Relaxed structures: MoPt3Se8

In MoPt3Se8, every Se atom was replaced by S or Te. Each began in the structure of MoPt3Se8, and the atoms and the lattice relaxed within its symmetry.

MoPt3Se8 (C2/m), unstable to distortion according to a learned potential, relaxed in rev-vdW-DF2 (VASP):
{"group": "C2/m", "cell": {"a": 21.839, "b": 3.665, "c": 6.561, "beta": 106.61}, "sites": [["Mo", "2a", 0, 0, 0], ["Pt", "2d", 0, 0.5, 0.5], ["Pt", "4i", 0.2497, 0, 0.2493], ["Se", "4i", 0.0648, 0, 0.734], ["Se", "4i", 0.0675, 0.5, 0.2357], ["Se", "4i", 0.1863, 0.5, 0.0185], ["Se", "4i", 0.1873, 0, 0.5207]]}

MoPt3S8 (C2/m), unstable to distortion according to a learned potential, relaxed in r2SCAN+rVV10 (VASP):
{"group": "C2/m", "cell": {"a": 21.847, "b": 3.486, "c": 6.171, "beta": 105.82}, "sites": [["Mo", "2a", 0, 0, 0], ["Pt", "2d", 0, 0.5, 0.5], ["Pt", "4i", 0.25, 0, 0.2499], ["S", "4i", 0.0608, 0, 0.7293], ["S", "4i", 0.0633, 0.5, 0.2339], ["S", "4i", 0.1907, 0.5, 0.0238], ["S", "4i", 0.1911, 0, 0.5241]]}

MoPt3S8 (C2/m), unstable to distortion according to a learned potential, relaxed in rev-vdW-DF2 (VASP):
{"group": "C2/m", "cell": {"a": 21.231, "b": 3.497, "c": 6.218, "beta": 106.3}, "sites": [["Mo", "2a", 0, 0, 0], ["Pt", "2d", 0, 0.5, 0.5], ["Pt", "4i", 0.2499, 0, 0.2497], ["S", "4i", 0.0628, 0, 0.7325], ["S", "4i", 0.0654, 0.5, 0.2349], ["S", "4i", 0.1886, 0.5, 0.0215], ["S", "4i", 0.1892, 0, 0.5224]]}

MoPt3Te8 (C2/m), unstable to distortion according to a learned potential, relaxed in rev-vdW-DF2 (VASP):
{"group": "C2/m", "cell": {"a": 23.003, "b": 3.942, "c": 7.065, "beta": 107.03}, "sites": [["Mo", "2a", 0, 0, 0], ["Pt", "2d", 0, 0.5, 0.5], ["Pt", "4i", 0.2494, 0, 0.2485], ["Te", "4i", 0.0647, 0, 0.7339], ["Te", "4i", 0.0684, 0.5, 0.2366], ["Te", "4i", 0.1857, 0.5, 0.017], ["Te", "4i", 0.1875, 0, 0.5214]]}

MoPt3S8 (C2/m), held on the lattice of MoPt3Se8, relaxed in r2SCAN+rVV10 (VASP):
{"group": "C2/m", "cell": {"a": 22.426, "b": 3.648, "c": 6.495, "beta": 106.0}, "sites": [["Mo", "2a", 0, 0, 0], ["Pt", "2d", 0, 0.5, 0.5], ["Pt", "4i", 0.2499, 0, 0.2499], ["S", "4i", 0.055, 0, 0.7233], ["S", "4i", 0.0579, 0.5, 0.2285], ["S", "4i", 0.196, 0.5, 0.03], ["S", "4i", 0.1963, 0, 0.5303]]}

MoPt3S8 (C2/m), held on the lattice of MoPt3Se8, relaxed in rev-vdW-DF2 (VASP):
{"group": "C2/m", "cell": {"a": 21.84, "b": 3.665, "c": 6.561, "beta": 106.61}, "sites": [["Mo", "2a", 0, 0, 0], ["Pt", "2d", 0, 0.5, 0.5], ["Pt", "4i", 0.2499, 0, 0.2498], ["S", "4i", 0.0565, 0, 0.7259], ["S", "4i", 0.0595, 0.5, 0.2293], ["S", "4i", 0.1945, 0.5, 0.0281], ["S", "4i", 0.1948, 0, 0.5288]]}
